Orthorhombic BaCaNi2Ru2Ge4 from first principles

BaCaNi2Ru2Ge4 was derived from CaNiRuGe2 (I-4m2) by replacing 50% of the Ca by Ba in an ordered pattern.

r2SCAN: meta-GGA DFT, gave the structure
HSE06: hybrid DFT, relaxed for itself
PBEsol: plane-wave DFT, relaxed for itself

Computing times, on virtual CPUs of a shared AMD EPYC server
Method | k-points | One run
r2SCAN | 6×7×7 | 3.2 min on 1 CPU
PBEsol | 6×7×7 | 1.9 min on 1 CPU
r2SCAN+rVV10 | 6×7×7 | 1.9 min on 1 CPU
HSE06 | 6×7×7 | 1.7 min on 12 CPUs
HSEsol | 6×7×7 | 2.3 min on 8 CPUs
One run is the wall time to compute the 10-atom cell from scratch, at fixed geometry with those k-points, plus any analysis of its bands, orbitals and charges, which differs between methods.

The properties listed below are for a state with no moment on Ni. HSE06 tends to make a metal's bands too wide and its moments too large, so a GGA is often nearer to measurement. The density of states is a broadened average over interpolated bands, and can be 20% or more from the value at the Fermi level itself.

{"space_group": "C222 (No. 21)", "abc_angstrom": [5.761, 11.321, 5.779], "angles": [90, 90, 90], "sites": [["Ba", "2a", 0, 0, 0], ["Ca", "2c", 0, 0.5, 0.5], ["Ni", "4k", 0.25, 0.25, 0.2548], ["Ge", "4g", 0, 0.3574, 0], ["Ge", "4h", 0, 0.1347, 0.5], ["Ru", "4k", 0.25, 0.25, 0.7427]]}

At 0 K, r2SCAN finds no imaginary vibration at the zone centre. Its r2SCAN energy of mixing from CaNiRuGe2 and BaNiRuGe2 in the I-4m2 structure is +48 meV/atom.

Property | Method and value
Formation energy (eV/atom) | r2SCAN gives −0.499, HSE06 gives −0.520, PBEsol gives −0.489
Volume per atom (Å³) | r2SCAN gives 18.85, HSE06 gives 18.62, PBEsol gives 18.16
Bulk modulus (GPa) | PBEsol gives 86
Density of states within 0.4 eV of E_F (states/eV per atom) | r2SCAN gives 0.40, HSE06 gives 0.28, PBEsol gives 0.46
Shear modulus (GPa) | PBEsol gives 52
Debye temperature from elasticity (K) | PBEsol gives 338

It has no band gap in r2SCAN. It has none in HSE06 or HSEsol either. The machine-learned potential MACE-MPA-0 disagrees on the shear modulus, giving 34 GPa.